Relaxed structures: NbMo

Films of NbMo with (100) faces were cut to different thicknesses. Each has the bulk's composition, and bare surfaces. Indices refer to the conventional cell of the ordered crystal (P2/m). On the cubic axes of the simpler crystal in which Nb and Mo aren't told apart, (100) is of the type {111}. The in-plane lattice was held at the bulk's, and all atoms relaxed.

The (100) surface of NbMo (P2/m), 3.7 Å film, relaxed in PBEsol (GPAW):
8
Lattice="4.5012 0 0 0 7.7921 0 0 0 15.7848" pbc="T T F"
Nb 0 3.387 6.725
Mo 2.251 0.516 6.864
Nb 2.251 5.138 7.255
Mo 0 6.488 7.838
Mo 0 1.327 7.947
Nb 2.251 2.677 8.53
Mo 2.251 7.299 8.921
Nb 0 4.428 9.059

The (100) surface of NbMo (P2/m), 6.5 Å film, relaxed in PBEsol (GPAW):
14
Lattice="4.5012 0 0 0 7.7921 0 0 0 18.5697" pbc="T T F"
Nb 0 3.799 6.731
Mo 2.251 0.104 6.761
Nb 2.251 5.305 7.441
Mo 0 1.224 7.564
Nb 2.251 2.596 8.289
Mo 0 6.515 8.354
Mo 2.251 0.017 9.285
Nb 0 3.913 9.285
Mo 0 1.311 10.216
Nb 2.251 5.23 10.281
Mo 0 6.603 11.006
Nb 2.251 2.521 11.129
Nb 0 4.027 11.838
Mo 2.251 7.722 11.809

The (100) surface of NbMo (P2/m), 9.3 Å film, relaxed in PBEsol (GPAW):
20
Lattice="4.5012 0 0 0 7.7921 0 0 0 21.3545" pbc="T T F"
Nb 0 3.812 6.683
Mo 2.251 0.086 6.835
Nb 2.251 5.297 7.453
Mo 0 1.234 7.57
Nb 2.251 2.614 8.255
Mo 0 6.505 8.318
Mo 2.251 0.022 9.295
Nb 0 3.923 9.292
Mo 0 1.283 10.197
Nb 2.251 5.27 10.205
Nb 2.251 2.567 11.15
Mo 0 6.555 11.158
Mo 2.251 0.023 12.059
Nb 0 3.914 12.063
Mo 0 1.333 13.037
Nb 2.251 5.224 13.1
Mo 0 6.604 13.784
Nb 2.251 2.54 13.901
Mo 2.251 7.752 14.52
Nb 0 4.026 14.671
